Ag3Cu7 (P4/mmm)

The starting structure is a calculated one from the Open Quantum Materials Database.

Method
The geometry is from r2SCAN (our DFT code, 500 eV cutoff) under symmetry constraints. Values from PBEsol (our DFT code) and the machine-learned potential PET-MAD-S 1.6 follow a separate relaxation.

Computing times, on virtual CPUs of a shared AMD EPYC server
Method | k-points | One run
r2SCAN (our DFT code) | 11×11×2 | 67 s on 1 CPU
r2SCAN (VASP) | 11×11×2 | not given
PBEsol (our DFT code) | 11×11×2 | 38 s on 1 CPU
r2SCAN+rVV10 (our DFT code) | 11×11×2 | 44 s on 1 CPU
HSE06 (our DFT code) | 10×10×2 | 59 s on 6 CPUs
HSE12s (our DFT code) | 10×10×2 | 80 s on 6 CPUs
PET-MAD-S 1.6 | n/a | under 1 s on 1 CPU
One run is the wall time to compute the 10-atom cell from scratch, at fixed geometry with those k-points, plus any analysis of its bands, orbitals and charges, which differs between methods.

The density of states is a broadened average over interpolated bands, and can be 20% or more from the value at the Fermi level itself.

Structure
The crystal is tetragonal (P4/mmm). Its primitive cell in POSCAR format:
Ag3Cu7
1.0
2.8642 0 0
0 2.8642 0
0 0 16.106
Cu Ag
7 3
Direct
0 0 0
0 0 0.1736
0 0 0.8264
0.5 0.5 0.0868
0.5 0.5 0.9132
0.5 0.5 0.2602
0.5 0.5 0.7398
0.5 0.5 0.5
0 0 0.3701
0 0 0.6299

Stability
At 0 K, PET-MAD-S 1.6 finds no imaginary vibration in a supercell of 40 atoms. In r2SCAN it is unstable against its elements.

Properties
Property | r2SCAN | PBEsol | PET-MAD-S 1.6
Formation energy (eV/atom) | 0.048 | 0.045 | 0.051
Volume per atom (Å³) | 13.21 | 12.95 | 13.23
Bulk modulus (GPa) | n/a | n/a | 117
Density of states at E_F (states/eV per atom) | 0.30 | 0.31 | n/a
Highest phonon at Γ (cm⁻¹) | n/a | 245 | 236

It has no band gap in r2SCAN. It has none in HSE06 or HSE12s either.